Relaxed structures: AlN

Biaxial strain was applied to AlN in the (0001) plane. Positive strain is tensile. The atoms and the rest of the lattice relaxed, so that the only stress is the imposed one.

AlN (P63mc), -0.75% biaxial strain in the (0001) plane, relaxed in r2SCAN (our DFT code):
{"group": "P6_3mc", "cell": {"a": 3.083, "c": 4.999}, "sites": [["Al", "2b", "1/3", "2/3", 0.9998], ["N", "2b", "1/3", "2/3", 0.6202]]}

AlN (P63mc), -0.75% biaxial strain in the (0001) plane, relaxed in AM05 (Quantum ESPRESSO):
{"group": "P6_3mc", "cell": {"a": 3.094, "c": 5.01}, "sites": [["Al", "2b", "1/3", "2/3", 0.9999], ["N", "2b", "1/3", "2/3", 0.6201]]}

AlN (P63mc), -0.75% biaxial strain in the (0001) plane, relaxed in r2SCAN+D3(BJ) (our DFT code):
{"group": "P6_3mc", "cell": {"a": 3.074, "c": 4.981}, "sites": [["Al", "2b", "1/3", "2/3", 0.9999], ["N", "2b", "1/3", "2/3", 0.6201]]}

AlN (P63mc), -0.75% biaxial strain in the (0001) plane, relaxed in LDA (CP2K):
{"group": "P6_3mc", "cell": {"a": 3.057, "c": 4.96}, "sites": [["Al", "2b", "1/3", "2/3", 0.9997], ["N", "2b", "1/3", "2/3", 0.6203]]}

AlN (P63mc), +0.75% biaxial strain in the (0001) plane, relaxed in r2SCAN (our DFT code):
{"group": "P6_3mc", "cell": {"a": 3.13, "c": 4.958}, "sites": [["Al", "2b", "1/3", "2/3", 0.0018], ["N", "2b", "1/3", "2/3", 0.6182]]}

AlN (P63mc), +0.75% biaxial strain in the (0001) plane, relaxed in AM05 (Quantum ESPRESSO):
{"group": "P6_3mc", "cell": {"a": 3.141, "c": 4.965}, "sites": [["Al", "2b", "1/3", "2/3", 0.0022], ["N", "2b", "1/3", "2/3", 0.6178]]}

AlN (P63mc), +0.75% biaxial strain in the (0001) plane, relaxed in r2SCAN+D3(BJ) (our DFT code):
{"group": "P6_3mc", "cell": {"a": 3.121, "c": 4.94}, "sites": [["Al", "2b", "1/3", "2/3", 0.0019], ["N", "2b", "1/3", "2/3", 0.6181]]}

AlN (P63mc), +0.75% biaxial strain in the (0001) plane, relaxed in LDA (CP2K):
{"group": "P6_3mc", "cell": {"a": 3.103, "c": 4.919}, "sites": [["Al", "2b", "1/3", "2/3", 0.0018], ["N", "2b", "1/3", "2/3", 0.6182]]}

AlN (P63mc), +1.5% biaxial strain in the (0001) plane, relaxed in r2SCAN (our DFT code):
{"group": "P6_3mc", "cell": {"a": 3.153, "c": 4.936}, "sites": [["Al", "2b", "1/3", "2/3", 0.0028], ["N", "2b", "1/3", "2/3", 0.6172]]}

AlN (P63mc), +1.5% biaxial strain in the (0001) plane, relaxed in AM05 (Quantum ESPRESSO):
{"group": "P6_3mc", "cell": {"a": 3.165, "c": 4.94}, "sites": [["Al", "2b", "1/3", "2/3", 0.0034], ["N", "2b", "1/3", "2/3", 0.6166]]}

AlN (P63mc), +1.5% biaxial strain in the (0001) plane, relaxed in r2SCAN+D3(BJ) (our DFT code):
{"group": "P6_3mc", "cell": {"a": 3.144, "c": 4.917}, "sites": [["Al", "2b", "1/3", "2/3", 0.003], ["N", "2b", "1/3", "2/3", 0.617]]}

AlN (P63mc), +1.5% biaxial strain in the (0001) plane, relaxed in LDA (CP2K):
{"group": "P6_3mc", "cell": {"a": 3.126, "c": 4.897}, "sites": [["Al", "2b", "1/3", "2/3", 0.0029], ["N", "2b", "1/3", "2/3", 0.6171]]}

AlN (P63mc), +1.5% biaxial strain in the (0001) plane, other dimensions held, relaxed in r2SCAN (our DFT code):
{"group": "P6_3mc", "cell": {"a": 3.153, "c": 4.979}, "sites": [["Al", "2b", "1/3", "2/3", 0.002], ["N", "2b", "1/3", "2/3", 0.618]]}

AlN (P63mc), +1.5% biaxial strain in the (0001) plane, other dimensions held, relaxed in AM05 (Quantum ESPRESSO):
{"group": "P6_3mc", "cell": {"a": 3.165, "c": 4.988}, "sites": [["Al", "2b", "1/3", "2/3", 0.0023], ["N", "2b", "1/3", "2/3", 0.6177]]}

AlN (P63mc), +1.5% biaxial strain in the (0001) plane, other dimensions held, relaxed in r2SCAN+D3(BJ) (our DFT code):
{"group": "P6_3mc", "cell": {"a": 3.144, "c": 4.961}, "sites": [["Al", "2b", "1/3", "2/3", 0.0021], ["N", "2b", "1/3", "2/3", 0.6179]]}

AlN (P63mc), +1.5% biaxial strain in the (0001) plane, other dimensions held, relaxed in LDA (CP2K):
{"group": "P6_3mc", "cell": {"a": 3.126, "c": 4.94}, "sites": [["Al", "2b", "1/3", "2/3", 0.002], ["N", "2b", "1/3", "2/3", 0.618]]}
